As2Sb2S3Te3 (C2/m)

This crystal was derived from Bi2Sb2S3Te3 (C2/m; itself made from Bi2Te3 by substitution) by replacing Bi by As.

Our DFT code relaxed the cell in PBE+D3(BJ), with our DFT code's soft PAW datasets, plane waves to 420 eV, Gaussian smearing of 0.02 eV. That geometry also served for the hybrid HSE06 (VASP) and r2SCAN+rVV10 (VASP).

Computing times, on virtual CPUs of a shared Intel Xeon (Granite Rapids) server
Method | k-points | One run
PBE+D3(BJ) (our DFT code) | 6×4×6 | 2.1 min on 1 CPU
r2SCAN+rVV10 (VASP) | 6×4×6 | not given
HSE06 (VASP) | 3×2×3 | not given
One run is the wall time to compute the 10-atom cell from scratch, at fixed geometry with those k-points, plus any analysis of its bands, orbitals and charges, which differs between methods.

Spin-orbit coupling is left out of the properties listed below, though the crystal holds Te. The formation energy's elemental references include the S8 molecule.

The crystal is monoclinic (C2/m). Its primitive cell in POSCAR format:
As2Sb2S3Te3
1.0
0 3.9813 0
-0.8047 0 6.8843
9.3163 -1.9906 -0.0352
S Sb Te As
3 2 3 2
Direct
0 0 0
0.326 0.0768 0.6519
0.674 0.9232 0.3481
0.9002 0.2701 0.8003
0.0998 0.7299 0.1997
0.1827 0.3706 0.3655
0.5 0.5 0
0.8173 0.6294 0.6345
0.5957 0.1822 0.1915
0.4043 0.8178 0.8085

At 0 K, PBE+D3(BJ) finds no imaginary vibration at the zone centre.

Property | Method and value
Band gap (eV) | PBE+D3(BJ) gives 0.18, HSE06 gives 0.51, r2SCAN+rVV10 gives 0.30
Formation energy (eV/atom) | PBE+D3(BJ) gives −0.142
Volume per atom (Å³) | PBE+D3(BJ) gives 25.52
Bulk modulus (GPa) | PBE+D3(BJ) gives 38
Shear modulus (GPa) | PBE+D3(BJ) gives 26
Highest TO phonon at Γ (cm⁻¹) | PBE+D3(BJ) gives 261

The PBE+D3(BJ) gap is so narrow that the bands may be crossed or inverted.